Relaxed structures: Sb2RuFeO6

Hydrostatic pressure was applied to Sb2RuFeO6. The atoms and the lattice relaxed at each pressure.

Sb2RuFeO6 (C2/m), at 5 GPa, spin-polarized, relaxed in PBE (VASP):
{"group": "C2/m", "cell": {"a": 5.805, "b": 5.318, "c": 7.969, "beta": 90.51}, "sites": [["Fe", "2b", 0, 0.5, 0], ["O", "4e", 0.25, 0.25, 0], ["O", "4f", 0.25, 0.25, 0.5], ["O", "4i", 0.0368, 0.5, 0.2507], ["Ru", "2d", 0, 0.5, 0.5], ["Sb", "4i", 0.1162, 0, 0.772]]}

Sb2RuFeO6 (C2/m), at 10 GPa, spin-polarized, relaxed in PBE (VASP):
{"group": "C2/m", "cell": {"a": 5.772, "b": 5.281, "c": 7.621, "beta": 92.56}, "sites": [["Fe", "2b", 0, 0.5, 0], ["O", "4e", 0.25, 0.25, 0], ["O", "4f", 0.25, 0.25, 0.5], ["O", "4i", 0.0474, 0.5, 0.2445], ["Ru", "2d", 0, 0.5, 0.5], ["Sb", "4i", 0.1, 0, 0.7679]]}

Sb2RuFeO6 (C2/m), at 20 GPa, spin-polarized, relaxed in PBE (VASP):
{"group": "C2/m", "cell": {"a": 5.637, "b": 5.213, "c": 7.491, "beta": 93.17}, "sites": [["Fe", "2b", 0, 0.5, 0], ["O", "4e", 0.25, 0.25, 0], ["O", "4f", 0.25, 0.25, 0.5], ["O", "4i", 0.0543, 0.5, 0.2445], ["Ru", "2d", 0, 0.5, 0.5], ["Sb", "4i", 0.0816, 0, 0.7662]]}
